Relaxed structures: LaTiTaO6

In LaTiTaO6, every La atom was replaced by Sc or Lu. Each began in the structure of LaTiTaO6, and the atoms and the lattice relaxed within its symmetry.

LaTiTaO6 (P-31c), relaxed in HSE06 (VASP):
{"group": "P-31c", "cell": {"a": 5.206, "c": 10.327}, "sites": [["La", "2b", 0, 0, 0], ["O", "12i", 0.0035, 0.375, 0.1449], ["Ta", "2d", "1/3", "2/3", 0.75], ["Ti", "2c", "1/3", "2/3", 0.25]]}

LaTiTaO6 (P-31c), relaxed in PBEsol (VASP):
{"group": "P-31c", "cell": {"a": 5.201, "c": 10.254}, "sites": [["La", "2b", 0, 0, 0], ["O", "12i", 0.0037, 0.3737, 0.1436], ["Ta", "2d", "1/3", "2/3", 0.75], ["Ti", "2c", "1/3", "2/3", 0.25]]}

ScTiTaO6 (P-31c), relaxed in PBEsol (VASP):
{"group": "P-31c", "cell": {"a": 5.092, "c": 9.068}, "sites": [["O", "12i", 0.0039, 0.3485, 0.1335], ["Sc", "2b", 0, 0, 0], ["Ta", "2d", "1/3", "2/3", 0.75], ["Ti", "2c", "1/3", "2/3", 0.25]]}

LuTiTaO6 (P-31c), relaxed in PBEsol (VASP):
{"group": "P-31c", "cell": {"a": 5.139, "c": 9.458}, "sites": [["Lu", "2b", 0, 0, 0], ["O", "12i", 0.0038, 0.3575, 0.1373], ["Ta", "2d", "1/3", "2/3", 0.75], ["Ti", "2c", "1/3", "2/3", 0.25]]}

LuTiTaO6 (P-31c), relaxed in r2SCAN (VASP):
{"group": "P-31c", "cell": {"a": 5.159, "c": 9.488}, "sites": [["Lu", "2b", 0, 0, 0], ["O", "12i", 0.0032, 0.3579, 0.1377], ["Ta", "2d", "1/3", "2/3", 0.75], ["Ti", "2c", "1/3", "2/3", 0.25]]}

LuTiTaO6 (P-31c), held on the lattice of LaTiTaO6, relaxed in HSE06 (VASP):
{"group": "P-31c", "cell": {"a": 5.206, "c": 10.327}, "sites": [["Lu", "2b", 0, 0, 0], ["O", "12i", 0.0021, 0.3588, 0.1449], ["Ta", "2d", "1/3", "2/3", 0.75], ["Ti", "2c", "1/3", "2/3", 0.25]]}

LuTiTaO6 (P-31c), held on the lattice of LaTiTaO6, relaxed in PBEsol (VASP):
{"group": "P-31c", "cell": {"a": 5.201, "c": 10.254}, "sites": [["Lu", "2b", 0, 0, 0], ["O", "12i", 0.0021, 0.3557, 0.1437], ["Ta", "2d", "1/3", "2/3", 0.75], ["Ti", "2c", "1/3", "2/3", 0.25]]}

LuTiTaO6 (P-31c), held on the lattice of LaTiTaO6, relaxed in r2SCAN (VASP):
{"group": "P-31c", "cell": {"a": 5.224, "c": 10.319}, "sites": [["Lu", "2b", 0, 0, 0], ["O", "12i", 0.0016, 0.3567, 0.1443], ["Ta", "2d", "1/3", "2/3", 0.75], ["Ti", "2c", "1/3", "2/3", 0.25]]}
